Computed properties of Na2H2PCl (Pm)

Na2H2PCl was modelled from Ag2H2PCl (Pm; itself made from NaOH by substitution) by replacing Ag by Na.

PBE+D3(BJ): plane-wave DFT (GPAW), gave the structure

Computing times, on virtual CPUs of a shared server
Method | k-points | One run
PBE+D3(BJ) (GPAW) | 10×8×6 | 2.2 min on 2 CPUs
One run is the wall time to compute the 6-atom cell from scratch, at fixed geometry with those k-points, plus any analysis of its bands, orbitals and charges, which differs between methods.

An atom moved by 2.2 Å as the cell relaxed, so its bonds may not be those that it was built with. The cell's proportions changed by 71% as it relaxed. A machine-learned potential finds that this structure, once disturbed, distorts and gains at least 122 meV per atom. The density of states is a broadened average over interpolated bands, and can be 20% or more from the value at the Fermi level itself. The orbitals' densities at the program's own Fermi level add up to more than the PBE+D3(BJ) density of states. Two such values in three are over 10% too low, and some by half. The formation energy's elemental references include orthorhombic P.

The crystal is monoclinic (Pm). Its primitive cell in POSCAR format:
Na2H2PCl
1.0
0 0.2696 3.6434
-3.5126 0 0
0 -7.2733 4.6316
H P Cl Na
2 1 1 2
Direct
0.5318 0 0.583
0.1328 0.5 0.5812
0.4944 0.5 0.6091
0.8962 0 0.116
0.7126 0 0.8373
0.2322 0.5 0.2734

Property | PBE+D3(BJ)
Formation energy (eV/atom) | −0.652
Volume per atom (Å³) | 16.24
Density of states at E_F (states/eV per atom) | 0.07

It has no band gap in PBE+D3(BJ), and the states at the Fermi level are mainly P p and H s.